Relaxed structures: Ag2HgSnS3Se

The Ag and Sn atoms of Ag2HgSnS3Se were arranged in different patterns on the sites that they share. All patterns used one cell of 16 atoms with 6 of these sites, and the atoms and the lattice relaxed.

Ag2HgSnS3Se (Cm), relaxed in PBEsol (VASP):
{"group": "Cm", "cell": {"a": 8.256, "b": 8.133, "c": 7.177, "beta": 124.81}, "sites": [["Ag", "4b", 0.0039, 0.2318, 0.0013], ["Hg", "2a", 0.4888, 0, 0.4851], ["S", "2a", 0.3694, 0.5, 0.7277], ["S", "4b", 0.3683, 0.2605, 0.2345], ["Se", "2a", 0.3642, 0, 0.7526], ["Sn", "2a", 0.4869, 0.5, 0.4845]]}

Ag2HgSnS3Se (Cm), relaxed in MS0 (VASP):
{"group": "Cm", "cell": {"a": 8.311, "b": 8.185, "c": 7.288, "beta": 124.46}, "sites": [["Ag", "4b", 0.0053, 0.2326, 0.0002], ["Hg", "2a", 0.4885, 0, 0.492], ["S", "2a", 0.3678, 0.5, 0.7214], ["S", "4b", 0.3719, 0.2606, 0.2398], ["Se", "2a", 0.3585, 0, 0.7467], ["Sn", "2a", 0.4846, 0.5, 0.4811]]}

Ag2HgSnS3Se (P1), relaxed in PBEsol (VASP):
16
Lattice="-4.1132 -0.0446 5.7901 4.1416 0.0011 5.756 0.0454 8.3161 -0.0304" pbc="T T T"
Sn 0.022 6.275 0.025
Se 0.121 4.153 1.45
S 0.007 8.276 1.419
Hg 2.049 0.014 2.928
Hg -2.056 4.149 2.93
Ag 2.217 4.189 3.034
Ag -1.933 0.008 3.066
S -2.001 2.067 4.437
S 2.001 2.118 4.391
S 2.149 6.248 4.405
S -2.104 6.253 4.393
Ag 4.114 1.972 5.722
Ag 0.009 6.107 5.723
Sn 0.013 2.095 5.814
Se 0.112 -0.027 7.238
S -0.002 4.096 7.208

Ag2HgSnS3Se (Pc), relaxed in PBEsol (VASP):
{"group": "Pc", "cell": {"a": 7.204, "b": 8.226, "c": 8.225, "beta": 124.73}, "sites": [["Ag", "2a", 0.0183, 0.0164, 0.5116], ["Ag", "2a", 0.462, 0.2671, 0.4686], ["Hg", "2a", 0.5181, 0.1983, 0.0172], ["S", "2a", 0.2208, 0.4853, 0.8589], ["S", "2a", 0.2399, 0.017, 0.3707], ["S", "2a", 0.7464, 0.253, 0.3852], ["Se", "2a", 0.7422, 0.2417, 0.8557], ["Sn", "2a", 0.9737, 0.4986, 0.4859]]}

Ag2HgSnS3Se (Pm), relaxed in r2SCAN (VASP):
{"group": "Pm", "cell": {"a": 7.339, "b": 8.249, "c": 7.482, "beta": 112.83}, "sites": [["Ag", "1a", 0.4885, 0, 0.0003], ["Ag", "1b", 0.997, 0.5, 0.5437], ["Ag", "2c", 0.4862, 0.2664, 0.4906], ["Hg", "1a", 0.0611, 0, 0.5978], ["Hg", "1b", 0.4185, 0.5, 0.9393], ["S", "1a", 0.892, 0, 0.1264], ["S", "1b", 0.3535, 0.5, 0.599], ["S", "2c", 0.3639, 0.2501, 0.1248], ["S", "2c", 0.8677, 0.247, 0.6478], ["Se", "1a", 0.4114, 0, 0.6305], ["Se", "1b", 0.8706, 0.5, 0.1277], ["Sn", "2c", 0.0034, 0.2457, 0.0007]]}

Ag2HgSnS3Se (Pm), relaxed in MS0 (VASP):
{"group": "Pm", "cell": {"a": 7.326, "b": 8.295, "c": 7.492, "beta": 112.79}, "sites": [["Ag", "1a", 0.4768, 0, 0.9895], ["Ag", "1b", 0.0072, 0.5, 0.555], ["Ag", "2c", 0.4825, 0.264, 0.4896], ["Hg", "1a", 0.0613, 0, 0.6042], ["Hg", "1b", 0.4182, 0.5, 0.9414], ["S", "1a", 0.8891, 0, 0.1206], ["S", "1b", 0.3617, 0.5, 0.6036], ["S", "2c", 0.3655, 0.2501, 0.1239], ["S", "2c", 0.8692, 0.2477, 0.6472], ["Se", "1a", 0.4065, 0, 0.6245], ["Se", "1b", 0.875, 0.5, 0.1295], ["Sn", "2c", 0.0024, 0.2456, 0.0013]]}
